Computed properties of LaZrSbO6 (P312)

The starting structure is a calculated one, made by putting other elements into a structure from the Materials Project or the Crystallography Open Database and relaxing it with the learned potential PET-OMat.

How was it computed?
The geometry is from HSE06 (our DFT code, 420 eV cutoff) under symmetry constraints. Values from r2SCAN (our DFT code), the machine-learned potential MACE-MPA-0 and r2SCAN+D3(BJ)-ATM (our DFT code) follow a separate relaxation.

Computing times, on virtual CPUs of a shared AMD EPYC server
Method | k-points | One run
HSE06 (our DFT code) | 5×5×5 | 92 s on 2 CPUs
HSE06 (VASP) | 3×3×3 | not given
r2SCAN (our DFT code) | 5×5×5 | 40 s on 1 CPU
r2SCAN+D3(BJ)-ATM (our DFT code) | 5×5×5 | 21 s on 1 CPU
HSE12s (VASP) | 3×3×3 | not given
MACE-MPA-0 | n/a | under 1 s on 1 CPU
One run is the wall time to compute the 9-atom cell from scratch, at fixed geometry with those k-points, plus any analysis of its bands, orbitals and charges, which differs between methods. Semilocal runs correct the energies, forces and stresses of HSE06 (VASP) for a coarse k-mesh, and a single run's time leaves them out.

Spin-orbit coupling is left out of the properties listed below, though the crystal holds Sb.

Where are the atoms?
Trigonal, P312 (No. 149), with a = 5.401 Å, c = 5.146 Å
O 6l (0.3744, 0.0154, 0.286)
Zr 1d (1/3, 2/3, 1/2)
Sb 1f (2/3, 1/3, 1/2)
La 1a (0, 0, 0)

La has 6 O at 2.47 Å; Zr has 6 O at 2.10 Å; Sb has 6 O at 1.99 Å.

What is known of its stability?
At 0 K, PBEsol in our DFT code finds no imaginary vibration at the zone centre.

What does the calculation predict?
Property | HSE06 | r2SCAN | MACE-MPA-0 | r2SCAN+D3(BJ)-ATM
Band gap (eV) | 5.15 | 3.98 | n/a | 3.99
Formation energy (eV/atom) | −2.781 | −2.920 | −2.853 | −2.947
Volume per atom (Å³) | 14.45 | 14.53 | 14.91 | 14.43
Bulk modulus (GPa) | n/a | n/a | 120 | n/a
Harmonic-mean electron mass (m_e) | n/a | 0.593 | n/a | 0.592
Shear modulus (GPa) | n/a | n/a | 51 | n/a

In HSE06 the gap is direct; the valence edge is mainly O p; the conduction edge is mainly Sb s and Zr d. EV93 in the program VASP disagrees on the harmonic-mean electron mass, giving 0.742 m_e.